Relaxed structures: Cu2SnTe3

Hydrostatic pressure was applied to Cu2SnTe3. The atoms and the lattice relaxed at each pressure.

Cu2SnTe3 (Imm2), relaxed in LDA (SIESTA):
{"group": "Imm2", "cell": {"a": 4.322, "b": 12.808, "c": 5.967}, "sites": [["Cu", "4d", 0, 0.3297, 0.0007], ["Sn", "2a", 0, 0, 0.9731], ["Te", "2b", 0, 0.5, 0.7849], ["Te", "4d", 0, 0.1823, 0.7177]]}

Cu2SnTe3 (Imm2), at 1.5 GPa, relaxed in r2SCAN (our DFT code):
{"group": "Imm2", "cell": {"a": 4.323, "b": 12.87, "c": 6.024}, "sites": [["Cu", "4d", 0, 0.3299, 0.0004], ["Sn", "2a", 0, 0, 0.0274], ["Te", "2b", 0, 0.5, 0.2208], ["Te", "4d", 0, 0.1801, 0.2781]]}

Cu2SnTe3 (Imm2), at 1.5 GPa, relaxed in PBEsol (our DFT code):
{"group": "Imm2", "cell": {"a": 4.289, "b": 12.771, "c": 5.968}, "sites": [["Cu", "4d", 0, 0.33, 0.0002], ["Sn", "2a", 0, 0, 0.0274], ["Te", "2b", 0, 0.5, 0.2168], ["Te", "4d", 0, 0.1818, 0.2803]]}

Cu2SnTe3 (Imm2), at 1.5 GPa, relaxed in HSE06 (our DFT code):
{"group": "Imm2", "cell": {"a": 4.336, "b": 12.898, "c": 6.044}, "sites": [["Cu", "4d", 0, 0.3303, 0.9993], ["Sn", "2a", 0, 0, 0.0289], ["Te", "2b", 0, 0.5, 0.229], ["Te", "4d", 0, 0.1779, 0.2744]]}

Cu2SnTe3 (Imm2), at 4.5 GPa, relaxed in r2SCAN (our DFT code):
{"group": "Imm2", "cell": {"a": 4.258, "b": 12.678, "c": 5.93}, "sites": [["Cu", "4d", 0, 0.3303, 0.0002], ["Sn", "2a", 0, 0, 0.9717], ["Te", "2b", 0, 0.5, 0.7801], ["Te", "4d", 0, 0.181, 0.7213]]}

Cu2SnTe3 (Imm2), at 4.5 GPa, relaxed in PBEsol (our DFT code):
{"group": "Imm2", "cell": {"a": 4.233, "b": 12.588, "c": 5.872}, "sites": [["Cu", "4d", 0, 0.3304, 0.999], ["Sn", "2a", 0, 0, 0.0287], ["Te", "2b", 0, 0.5, 0.2168], ["Te", "4d", 0, 0.1826, 0.2809]]}

Cu2SnTe3 (Imm2), at 4.5 GPa, relaxed in HSE06 (our DFT code):
{"group": "Imm2", "cell": {"a": 4.268, "b": 12.695, "c": 5.943}, "sites": [["Cu", "4d", 0, 0.3307, 0.999], ["Sn", "2a", 0, 0, 0.0293], ["Te", "2b", 0, 0.5, 0.2269], ["Te", "4d", 0, 0.179, 0.2755]]}

Cu2SnTe3 (Imm2), at 6 GPa, relaxed in r2SCAN (our DFT code):
{"group": "Imm2", "cell": {"a": 4.23, "b": 12.599, "c": 5.889}, "sites": [["Cu", "4d", 0, 0.3305, 0.9995], ["Sn", "2a", 0, 0, 0.0288], ["Te", "2b", 0, 0.5, 0.2197], ["Te", "4d", 0, 0.1814, 0.2789]]}

Cu2SnTe3 (Imm2), at 6 GPa, relaxed in PBEsol (our DFT code):
{"group": "Imm2", "cell": {"a": 4.209, "b": 12.509, "c": 5.83}, "sites": [["Cu", "4d", 0, 0.3307, 0.0015], ["Sn", "2a", 0, 0, 0.9707], ["Te", "2b", 0, 0.5, 0.7831], ["Te", "4d", 0, 0.183, 0.7189]]}

Cu2SnTe3 (Imm2), at 6 GPa, relaxed in HSE06 (our DFT code):
{"group": "Imm2", "cell": {"a": 4.241, "b": 12.606, "c": 5.901}, "sites": [["Cu", "4d", 0, 0.3308, 0.9988], ["Sn", "2a", 0, 0, 0.0294], ["Te", "2b", 0, 0.5, 0.2261], ["Te", "4d", 0, 0.1795, 0.2761]]}

Cu2SnTe3 (Imm2), at 6 GPa, relaxed in LDA (SIESTA):
{"group": "Imm2", "cell": {"a": 4.236, "b": 12.481, "c": 5.763}, "sites": [["Cu", "4d", 0, 0.3306, 0.9961], ["Sn", "2a", 0, 0, 0.0297], ["Te", "2b", 0, 0.5, 0.2161], ["Te", "4d", 0, 0.1837, 0.2836]]}
